Relaxed structures: SnGeSiO6

In SnGeSiO6, every O atom was replaced by S, Se or Te. Each began in the structure of SnGeSiO6, and the atoms and the lattice relaxed within its symmetry.

SnGeSiO6 (Cc), relaxed in PBE (VASP):
{"group": "Cc", "cell": {"a": 9.981, "b": 9.124, "c": 5.51, "beta": 109.19}, "sites": [["Ge", "4a", 0.1976, 0.4128, 0.2471], ["O", "4a", 0.122, 0.0733, 0.6457], ["O", "4a", 0.1267, 0.4705, 0.4833], ["O", "4a", 0.1512, 0.2306, 0.1756], ["O", "4a", 0.3515, 0.0013, 0.5321], ["O", "4a", 0.3562, 0.2505, 0.7865], ["O", "4a", 0.3886, 0.4373, 0.368], ["Si", "4a", 0.3016, 0.0821, 0.7543], ["Sn", "4a", 0.0046, 0.1084, 0.2574]]}

SnGeSiSe6 (Cc), relaxed in PBE (VASP):
{"group": "Cc", "cell": {"a": 13.648, "b": 13.894, "c": 6.299, "beta": 115.49}, "sites": [["Ge", "4a", 0.2132, 0.42, 0.3388], ["Se", "4a", 0.1092, 0.0859, 0.6029], ["Se", "4a", 0.1247, 0.2857, 0.0884], ["Se", "4a", 0.1511, 0.4277, 0.6394], ["Se", "4a", 0.3457, 0.0662, 0.3734], ["Se", "4a", 0.366, 0.2149, 0.8802], ["Se", "4a", 0.3999, 0.4175, 0.4096], ["Si", "4a", 0.2877, 0.0779, 0.6662], ["Sn", "4a", 0.0024, 0.2035, 0.2511]]}

SnGeSiTe6 (Cc), relaxed in PBE (VASP):
{"group": "Cc", "cell": {"a": 13.162, "b": 12.915, "c": 7.309, "beta": 103.19}, "sites": [["Ge", "4a", 0.3192, 0.0619, 0.2785], ["Si", "4a", 0.1866, 0.4411, 0.7187], ["Sn", "4a", 0.0006, 0.1227, 0.7574], ["Te", "4a", 0.1123, 0.07, 0.1744], ["Te", "4a", 0.1212, 0.3958, 0.0167], ["Te", "4a", 0.1385, 0.2833, 0.4993], ["Te", "4a", 0.356, 0.2242, 0.5156], ["Te", "4a", 0.3813, 0.1172, 0.9677], ["Te", "4a", 0.3842, 0.4302, 0.8217]]}
